Relaxed structures: Pd2AgB

In Pd2AgB, every Pd atom was replaced by Cu, Zn or Pt. Each began in the structure of Pd2AgB, and the atoms and the lattice relaxed within its symmetry.

Pd2AgB (R3m), relaxed in AM05 (VASP):
{"group": "R3m", "cell": {"a": 3.022, "c": 20.614}, "sites": [["Ag", "3a", 0, 0, 0.444], ["B", "3a", 0, 0, 0.6105], ["Pd", "3a", 0, 0, 0.0009], ["Pd", "3a", 0, 0, 0.22]]}

Cu2AgB (R3m), unstable to distortion according to a learned potential, relaxed in PBEsol (our DFT code):
{"group": "R3m", "cell": {"a": 2.697, "c": 22.253}, "sites": [["Ag", "3a", 0, 0, 0.5563], ["B", "3a", 0, 0, 0.3894], ["Cu", "3a", 0, 0, 0.7868], ["Cu", "3a", 0, 0, 0.9921]]}

Zn2AgB (R3m), unstable to distortion according to a learned potential, relaxed in PBEsol (our DFT code):
{"group": "R3m", "cell": {"a": 2.819, "c": 22.662}, "sites": [["Ag", "3a", 0, 0, 0.4444], ["B", "3a", 0, 0, 0.6105], ["Zn", "3a", 0, 0, 0.0118], ["Zn", "3a", 0, 0, 0.2087]]}

Pt2AgB (R3m), relaxed in AM05 (VASP):
{"group": "R3m", "cell": {"a": 3.047, "c": 20.737}, "sites": [["Ag", "3a", 0, 0, 0.556], ["B", "3a", 0, 0, 0.3897], ["Pt", "3a", 0, 0, 0.7813], ["Pt", "3a", 0, 0, 0.9976]]}

Cu2AgB (R3m), held on the lattice of Pd2AgB, relaxed in r2SCAN (our DFT code):
{"group": "R3m", "cell": {"a": 3.096, "c": 20.331}, "sites": [["Ag", "3a", 0, 0, 0.4437], ["B", "3a", 0, 0, 0.6102], ["Cu", "3a", 0, 0, 0.224], ["Cu", "3a", 0, 0, 0.9976]]}

Cu2AgB (R3m), held on the lattice of Pd2AgB, relaxed in PBEsol (our DFT code):
{"group": "R3m", "cell": {"a": 3.027, "c": 20.593}, "sites": [["Ag", "3a", 0, 0, 0.5563], ["B", "3a", 0, 0, 0.3897], ["Cu", "3a", 0, 0, 0.7786], ["Cu", "3a", 0, 0, 0.9999]]}
